Crystal record: RhCu3Ga3 (P63/m)

The starting structure is a calculated one from the Alexandria database (agm003543766).

How was it computed?
Our DFT code relaxed the cell in r2SCAN, with our DFT code's soft PAW datasets, plane waves to 500 eV, Gaussian smearing of 0.1 eV. That geometry also served for the hybrid HSE06 (our DFT code). A copy was also relaxed with PBEsol (our DFT code) and the machine-learned potential PET-MAD-S 1.6.

Computing times, on virtual CPUs of a shared Intel Xeon server
Method | k-points | One run
r2SCAN (our DFT code) | 6×6×8 | 1.8 min on 2 CPUs
r2SCAN (GPAW) | 6×6×8 | not given
PBEsol (our DFT code) | 6×6×8 | 94 s on 1 CPU
r2SCAN (our DFT code, second run) | 6×6×8 | 1.7 min on 1 CPU
HSE06 (our DFT code) | 6×6×8 | 2.7 min on 16 CPUs
HISS (our DFT code) | 6×6×8 | 92 s on 16 CPUs
PET-MAD-S 1.6 | n/a | under 1 s on 1 CPU
One run is the wall time to compute the 14-atom cell from scratch, at fixed geometry with those k-points, plus any analysis of its bands, orbitals and charges, which differs between methods.

HSE06 tends to make a metal's bands too wide and its moments too large, so a GGA is often nearer to measurement. The density of states is a broadened average over interpolated bands, and can be 20% or more from the value at the Fermi level itself.

Where are the atoms?
data_RhCu3Ga3
_symmetry_space_group_name_H-M 'P63/m'
_symmetry_Int_Tables_number 176
_cell_length_a 7.153
_cell_length_b 7.153
_cell_length_c 4.139
_cell_angle_alpha 90
_cell_angle_beta 90
_cell_angle_gamma 120
loop_
_atom_site_label
_atom_site_fract_x
_atom_site_fract_y
_atom_site_fract_z
Cu1 0.0503 0.2278 0.25
Ga1 0.6361 0.0874 0.25
Rh1 0.3333 0.6667 0.25

What does the calculation predict?
Formation energy (eV/atom): r2SCAN gives −0.249, PBEsol gives −0.266, PET-MAD-S 1.6 gives −0.263
Volume per atom (Å³): r2SCAN gives 13.10, PBEsol gives 12.97, PET-MAD-S 1.6 gives 13.08
Bulk modulus (GPa): PBEsol gives 152, PET-MAD-S 1.6 gives 124
Density of states within 0.4 eV of E_F (states/eV per atom): r2SCAN gives 0.35, HSE06 gives 0.29, PBEsol gives 0.36
Shear modulus (GPa): PBEsol gives 35, PET-MAD-S 1.6 gives 44
Debye temperature from elasticity (K): PBEsol gives 278, PET-MAD-S 1.6 gives 312

It has no band gap in r2SCAN. It has none in HSE06 or HISS either.

What is known of its stability?
At 0 K, PBEsol finds no imaginary vibration at the zone centre.